Relaxed structures: PtPdCu2

The outermost plane of Cu on both faces of a (110) film of PtPdCu2 was replaced by Mg, Ag or Au. The film has 16 atoms in its cell. They relaxed, at the in-plane lattice that an earlier step gave it.

A (110) film of PtPdCu2, about 8 Å thick, relaxed in PBEsol:
16
Lattice="4.199 0 0 0 5.9383 0 0 0 19.2986" pbc="T T F"
Cu 0 1.443 6.447
Cu 0 4.495 6.447
Pt 2.1 0 6.601
Pd 2.1 2.969 6.564
Pt 0 2.969 8.529
Pd 0 0 8.578
Cu 2.1 1.487 8.653
Cu 2.1 4.451 8.653
Cu 0 1.482 10.645
Cu 0 4.456 10.645
Pd 2.1 2.969 10.721
Pt 2.1 0 10.769
Pd 0 0 12.735
Pt 0 2.969 12.697
Cu 2.1 1.526 12.851
Cu 2.1 4.412 12.851

A (110) film of PtPdCu2, about 8 Å thick, with Mg for the outermost Cu, relaxed in PBEsol:
16
Lattice="4.199 0 0 0 5.9383 0 0 0 19.4041" pbc="T T F"
Mg 0 1.476 6.148
Mg 0 4.463 6.148
Pt 2.1 0 6.686
Pd 2.1 2.969 6.669
Pd 0 0 8.547
Pt 0 2.969 8.551
Cu 2.1 1.492 8.758
Cu 2.1 4.446 8.758
Cu 0 1.477 10.646
Cu 0 4.462 10.646
Pt 2.1 0 10.854
Pd 2.1 2.969 10.857
Pd 0 0 12.735
Pt 0 2.969 12.718
Mg 2.1 1.494 13.257
Mg 2.1 4.445 13.257

A (110) film of PtPdCu2, about 8 Å thick, with Ag for the outermost Cu, relaxed in PBEsol:
16
Lattice="4.199 0 0 0 5.9383 0 0 0 19.4041" pbc="T T F"
Ag 0 1.483 5.977
Ag 0 4.455 5.977
Pd 2.1 2.969 6.746
Pt 2.1 0 6.753
Pd 0 0 8.455
Pt 0 2.969 8.477
Cu 2.1 1.49 8.853
Cu 2.1 4.449 8.853
Cu 0 1.48 10.552
Cu 0 4.459 10.552
Pt 2.1 0 10.927
Pd 2.1 2.969 10.949
Pd 0 0 12.658
Pt 0 2.969 12.651
Ag 2.1 1.486 13.428
Ag 2.1 4.452 13.428

A (110) film of PtPdCu2, about 8 Å thick, with Au for the outermost Cu, relaxed in PBEsol:
16
Lattice="4.199 0 0 0 5.9383 0 0 0 19.4041" pbc="T T F"
Au 0 1.488 6.099
Au 0 4.45 6.099
Pt 2.1 0 6.674
Pd 2.1 2.969 6.685
Pd 0 0 8.519
Pt 0 2.969 8.543
Cu 2.1 1.486 8.797
Cu 2.1 4.453 8.797
Cu 0 1.484 10.607
Cu 0 4.455 10.607
Pt 2.1 0 10.862
Pd 2.1 2.969 10.885
Pd 0 0 12.719
Pt 0 2.969 12.73
Au 2.1 1.481 13.305
Au 2.1 4.457 13.305
